Relaxed structures: Cd4SSe3

In Cd4SSe3, every Cd atom was replaced by Hg or Pb. Each began in the structure of Cd4SSe3, and the atoms and the lattice relaxed within its symmetry.

Cd4SSe3 (P3m1), relaxed in SCAN (VASP):
{"group": "P3m1", "cell": {"a": 4.294, "c": 13.951}, "sites": [["Cd", "1a", 0, 0, 0.2581], ["Cd", "1a", 0, 0, 0.7465], ["Cd", "1c", "2/3", "1/3", 0.0024], ["Cd", "1c", "2/3", "1/3", 0.4913], ["S", "1a", 0, 0, 0.4403], ["Se", "1a", 0, 0, 0.9376], ["Se", "1c", "2/3", "1/3", 0.1932], ["Se", "1c", "2/3", "1/3", 0.6823]]}

Hg4SSe3 (P3m1), relaxed in SCAN (VASP):
{"group": "P3m1", "cell": {"a": 4.303, "c": 14.111}, "sites": [["Hg", "1a", 0, 0, 0.258], ["Hg", "1a", 0, 0, 0.7477], ["Hg", "1c", "2/3", "1/3", 0.0026], ["Hg", "1c", "2/3", "1/3", 0.4932], ["S", "1a", 0, 0, 0.4394], ["Se", "1a", 0, 0, 0.9366], ["Se", "1c", "2/3", "1/3", 0.1914], ["Se", "1c", "2/3", "1/3", 0.6826]]}

Pb4SSe3 (P-6m2), relaxed in PBEsol (our DFT code):
{"group": "P-6m2", "cell": {"a": 5.081, "c": 12.186}, "sites": [["Pb", "1e", "2/3", "1/3", 0], ["Pb", "1f", "2/3", "1/3", 0.5], ["Pb", "2g", 0, 0, 0.2445], ["S", "1a", 0, 0, 0], ["Se", "1b", 0, 0, 0.5], ["Se", "2i", "2/3", "1/3", 0.2486]]}

Pb4SSe3 (P-6m2), relaxed in SCAN (VASP):
{"group": "P-6m2", "cell": {"a": 5.109, "c": 12.287}, "sites": [["Pb", "1e", "2/3", "1/3", 0], ["Pb", "1f", "2/3", "1/3", 0.5], ["Pb", "2g", 0, 0, 0.2442], ["S", "1a", 0, 0, 0], ["Se", "1b", 0, 0, 0.5], ["Se", "2i", "2/3", "1/3", 0.2483]]}

Hg4SSe3 (P3m1), held on the lattice of Cd4SSe3, relaxed in SCAN (VASP):
{"group": "P3m1", "cell": {"a": 4.295, "c": 13.948}, "sites": [["Hg", "1a", 0, 0, 0.2573], ["Hg", "1a", 0, 0, 0.7474], ["Hg", "1c", "2/3", "1/3", 0.002], ["Hg", "1c", "2/3", "1/3", 0.4923], ["S", "1a", 0, 0, 0.4401], ["Se", "1a", 0, 0, 0.9374], ["Se", "1c", "2/3", "1/3", 0.192], ["Se", "1c", "2/3", "1/3", 0.6832]]}
